K3Rh3TeSe5 (Cm)

This crystal was built from KRhSe2 (R-3m) by replacing 16.7% of the Se by Te in an ordered pattern.

The DFT code relaxed the cell in HSE06, with the DFT code's soft PAW datasets, plane waves to 420 eV, Gaussian smearing of 0.02 eV, and energies, forces and stresses corrected to twice the k-points along each axis by r2SCAN's change. That geometry also served for r2SCAN+SOC. A copy was also relaxed with r2SCAN.

Computing times, on virtual CPUs of a shared Intel Xeon server
Method | k-points | One run
HSE06 | 3×3×3 | 4 min on 2 CPUs
r2SCAN | 4×4×4 | 6.5 min on 1 CPU
r2SCAN+SOC | 4×4×4 | 4.4 min on 4 CPUs
RS-DDH | 2×2×2 | 2.5 min on 1 CPU
One run is the wall time to compute the 12-atom cell from scratch, at fixed geometry with those k-points, plus any analysis of its bands, orbitals and charges, which differs between methods. One run of RS-DDH leaves out the run for its permittivity. Semilocal runs correct the energies, forces and stresses of HSE06 for a coarse k-mesh, and a single run's time leaves them out.

The HSE06 k-mesh is coarse, which can put its gap about 0.05 eV off.

The crystal is monoclinic (Cm). Its primitive cell in extended XYZ format, in Å:
12
Lattice="-0.0009 6.7124 0.0035 5.8117 3.3554 0.0071 -1.9435 -1.1221 -7.264" pbc="T T T"
K -1.86 -1.074 -7.236
K -0.075 2.275 -7.161
K 1.932 5.51 -7.158
Te 3.871 2.235 -2.37
Se -0.012 2.242 -2.458
Se 1.935 5.581 -2.455
Se 3.858 6.751 -4.864
Se -0.022 -0.013 -4.87
Se 1.963 3.322 -4.867
Rh 3.87 4.51 -3.665
Rh 0.028 4.453 -3.669
Rh 1.898 1.096 -3.654

K has 5 Se at 3.17 to 3.38 and 1 Te at 3.35 to 3.39 Å.

Method | Band gap (eV) | Formation energy (eV/atom) | Volume per atom (Å³)
HSE06 | 1.66 | −0.896 | 23.61
r2SCAN | 1.00 | −0.836 | 23.73
r2SCAN+SOC | 0.98 | n/a | n/a

In HSE06 the gap is indirect.

At 0 K, HSE06 finds no imaginary vibration at the zone centre. Its HSE06 energy of mixing from KRhSe2 and KRhTe2 in the R-3m structure is +13 meV/atom.